Relaxed structures: LuTaO4

A uniaxial stress strained LuTaO4 along [010]. Positive strain is tensile. The atoms and the rest of the lattice relaxed, so that the only stress is the imposed one.

LuTaO4 (P2/c), +0.8% uniaxial strain along [010], relaxed in HSE06:
{"group": "P2/c", "cell": {"a": 5.005, "b": 5.723, "c": 5.223, "beta": 93.69}, "sites": [["Lu", "2e", 0, 0.1995, 0.75], ["O", "4g", 0.243, 0.112, 0.1053], ["O", "4g", 0.2852, 0.4076, 0.5421], ["Ta", "2f", 0.5, 0.3209, 0.25]]}

LuTaO4 (P2/c), +0.8% uniaxial strain along [010], relaxed in PBEsol:
{"group": "P2/c", "cell": {"a": 5.039, "b": 5.422, "c": 5.211, "beta": 96.19}, "sites": [["Lu", "2e", 0, 0.2312, 0.75], ["O", "4g", 0.2468, 0.0817, 0.0951], ["O", "4g", 0.2658, 0.4342, 0.4987], ["Ta", "2f", 0.5, 0.3036, 0.25]]}

LuTaO4 (P2/c), +0.8% uniaxial strain along [010], relaxed in r2SCAN:
{"group": "P2/c", "cell": {"a": 5.048, "b": 5.47, "c": 5.224, "beta": 95.86}, "sites": [["Lu", "2e", 0, 0.2283, 0.75], ["O", "4g", 0.247, 0.0866, 0.0958], ["O", "4g", 0.2686, 0.4297, 0.5043], ["Ta", "2f", 0.5, 0.305, 0.25]]}

LuTaO4 (P2/c), +1.6% uniaxial strain along [010], relaxed in HSE06:
{"group": "P2/c", "cell": {"a": 4.992, "b": 5.768, "c": 5.218, "beta": 93.43}, "sites": [["Lu", "2e", 0, 0.1969, 0.75], ["O", "4g", 0.2429, 0.1143, 0.106], ["O", "4g", 0.286, 0.4063, 0.5449], ["Ta", "2f", 0.5, 0.3223, 0.25]]}

LuTaO4 (P2/c), +1.6% uniaxial strain along [010], relaxed in PBEsol:
{"group": "P2/c", "cell": {"a": 5.032, "b": 5.465, "c": 5.203, "beta": 96.0}, "sites": [["Lu", "2e", 0, 0.2288, 0.75], ["O", "4g", 0.2462, 0.085, 0.0958], ["O", "4g", 0.2674, 0.4314, 0.5035], ["Ta", "2f", 0.5, 0.3053, 0.25]]}

LuTaO4 (P2/c), +1.6% uniaxial strain along [010], relaxed in r2SCAN:
{"group": "P2/c", "cell": {"a": 5.041, "b": 5.513, "c": 5.217, "beta": 95.61}, "sites": [["Lu", "2e", 0, 0.2248, 0.75], ["O", "4g", 0.2463, 0.0903, 0.0968], ["O", "4g", 0.2707, 0.4263, 0.5102], ["Ta", "2f", 0.5, 0.3071, 0.25]]}

LuTaO4 (P2/c), +2.4% uniaxial strain along [010], relaxed in HSE06:
{"group": "P2/c", "cell": {"a": 4.976, "b": 5.814, "c": 5.214, "beta": 93.12}, "sites": [["Lu", "2e", 0, 0.1943, 0.75], ["O", "4g", 0.2428, 0.1166, 0.1064], ["O", "4g", 0.2868, 0.4049, 0.5477], ["Ta", "2f", 0.5, 0.3235, 0.25]]}

LuTaO4 (P2/c), +2.4% uniaxial strain along [010], relaxed in PBEsol:
{"group": "P2/c", "cell": {"a": 5.025, "b": 5.508, "c": 5.196, "beta": 95.76}, "sites": [["Lu", "2e", 0, 0.2258, 0.75], ["O", "4g", 0.2456, 0.0885, 0.0967], ["O", "4g", 0.2692, 0.4282, 0.5089], ["Ta", "2f", 0.5, 0.3071, 0.25]]}

LuTaO4 (P2/c), +2.4% uniaxial strain along [010], relaxed in r2SCAN:
{"group": "P2/c", "cell": {"a": 5.035, "b": 5.557, "c": 5.213, "beta": 95.27}, "sites": [["Lu", "2e", 0, 0.2203, 0.75], ["O", "4g", 0.2455, 0.0944, 0.0981], ["O", "4g", 0.2734, 0.4223, 0.517], ["Ta", "2f", 0.5, 0.3095, 0.25]]}

LuTaO4 (P2/c), +2.4% uniaxial strain along [010], other dimensions held, relaxed in HSE06:
{"group": "P2/c", "cell": {"a": 5.018, "b": 5.814, "c": 5.226, "beta": 94.02}, "sites": [["Lu", "2e", 0, 0.1964, 0.75], ["O", "4g", 0.2423, 0.1166, 0.1075], ["O", "4g", 0.2878, 0.4046, 0.5459], ["Ta", "2f", 0.5, 0.3241, 0.25]]}

LuTaO4 (P2/c), +2.4% uniaxial strain along [010], other dimensions held, relaxed in PBEsol:
{"group": "P2/c", "cell": {"a": 5.047, "b": 5.508, "c": 5.221, "beta": 96.33}, "sites": [["Lu", "2e", 0, 0.2256, 0.75], ["O", "4g", 0.245, 0.0893, 0.0984], ["O", "4g", 0.2701, 0.4272, 0.509], ["Ta", "2f", 0.5, 0.3088, 0.25]]}

LuTaO4 (P2/c), +2.4% uniaxial strain along [010], other dimensions held, relaxed in r2SCAN:
{"group": "P2/c", "cell": {"a": 5.055, "b": 5.557, "c": 5.232, "beta": 96.04}, "sites": [["Lu", "2e", 0, 0.2216, 0.75], ["O", "4g", 0.2451, 0.0943, 0.0994], ["O", "4g", 0.2735, 0.4224, 0.5154], ["Ta", "2f", 0.5, 0.3107, 0.25]]}
